Relaxed structures: NiWO4

In NiWO4, every O atom was replaced by S or Se. Each began in the structure of NiWO4, and the atoms and the lattice relaxed within its symmetry.

NiWO4 (P2/c), spin-polarized, not the ground state, relaxed in LDA (SIESTA):
{"group": "P2/c", "cell": {"a": 4.441, "b": 5.562, "c": 4.862, "beta": 90.28}, "sites": [["Ni", "2e", 0, 0.152, 0.75], ["O", "4g", 0.2361, 0.1174, 0.41], ["O", "4g", 0.2715, 0.3904, 0.9254], ["W", "2f", 0.5, 0.3232, 0.25]]}

NiWSe4 (P2/c), unstable to distortion according to a learned potential, relaxed in LDA (SIESTA):
{"group": "P2/c", "cell": {"a": 5.373, "b": 6.843, "c": 5.984, "beta": 91.72}, "sites": [["Ni", "2e", 0, 0.1231, 0.75], ["Se", "4g", 0.2083, 0.3796, 0.5664], ["Se", "4g", 0.2717, 0.1038, 0.0677], ["W", "2f", 0.5, 0.3893, 0.25]]}
